Orthorhombic La2MnCo3Ge4 from first principles

La2MnCo3Ge4 was modelled from LaMn2Ge2 (I4/mmm) by replacing 75% of the Mn by Co in an ordered pattern.

The DFT code relaxed the cell in r2SCAN, with the DFT code's soft PAW datasets, plane waves to 500 eV, Gaussian smearing of 0.1 eV. A copy was also relaxed with the hybrid HSEsol and the machine-learned potential PET-OMat-S.

Computing times, on virtual CPUs of a shared AMD EPYC server
Method | k-points | One run
r2SCAN | 6×7×7 | 3.5 min on 2 CPUs
HSEsol | 6×7×7 | 2.2 min on 16 CPUs
PET-OMat-S | n/a | under 1 s on 1 CPU
PBEsol+DMFT (w2dynamics) | 6×6×6 | not given
One run is the wall time to compute the 10-atom cell from scratch, at fixed geometry with those k-points, plus any analysis of its bands, orbitals and charges, which differs between methods. DMFT's k-points and times are for primitive cells, which can have fewer atoms, and one run covers its bands and all the iterations of its loop.

r2SCAN tends to overstate a metal's moments. The formation energy's elemental references include antiferromagnetic fcc Mn. HSEsol tends to make a metal's bands too wide and its moments too large, so a GGA is often nearer to measurement. HSEsol is HSE06's screened hybrid on PBEsol in place of PBE. Bulk La2MnCo3Ge4 was computed with parallel spins. At its relaxed geometry under PBEsol, one antiparallel start ends within 15 meV per magnetic atom, so the true order is left open. That test may not hold for r2SCAN, which finds much larger moments.

data_La2MnCo3Ge4
_symmetry_space_group_name_H-M 'C222'
_symmetry_Int_Tables_number 21
_cell_length_a 5.927
_cell_length_b 10.227
_cell_length_c 5.931
_cell_angle_alpha 90
_cell_angle_beta 90
_cell_angle_gamma 90
loop_
_atom_site_label
_atom_site_fract_x
_atom_site_fract_y
_atom_site_fract_z
Co1 0 0.5 0
Co2 0 0 0.5
Mn1 0 0 0
Co3 0 0.5 0.5
Ge1 0.2597 0.1169 0.2622
La1 0.25 0.25 0.7466

Property | Method and value
Formation energy (eV/atom) | r2SCAN gives −0.532, PET-OMat-S gives −0.555
Spin moment per atom (μB) | r2SCAN gives 0.70, HSEsol gives 0.97
Volume per atom (Å³) | r2SCAN gives 17.98, PET-OMat-S gives 17.57
Bulk modulus (GPa) | PET-OMat-S gives 86

It has no band gap in r2SCAN, and the states at the Fermi level are mainly Co d and La d. It has none in HSEsol either. Dynamical mean-field theory (PBEsol+DMFT in w2dynamics; U = 7.3 eV and J = 0.88 eV on Co d; U = 6 eV and J = 0.76 eV on Mn d; no 4f states) describes the paramagnet at 600 K. Such results depend on U and J. The paramagnet is a bad metal, in which d electrons of Mn scatter too strongly to form quasiparticles, so it has no mass enhancement. It has unscreened d moments of up to 2.9 μB.

At 0 K, r2SCAN finds no imaginary vibration at the zone centre.